Relaxed structures: SnMgTe2

In SnMgTe2 at 3 GPa, every Mg atom was replaced by Be or Cd. Each began in the structure of SnMgTe2, and the atoms and the lattice relaxed at 3 GPa within its symmetry.

SnBeTe2 (R-3m), at 3 GPa, relaxed in PBEsol (VASP):
{"group": "R-3m", "cell": {"a": 3.941, "c": 20.699}, "sites": [["Be", "3b", 0, 0, 0.5], ["Sn", "3a", 0, 0, 0], ["Te", "6c", 0, 0, 0.2336]]}
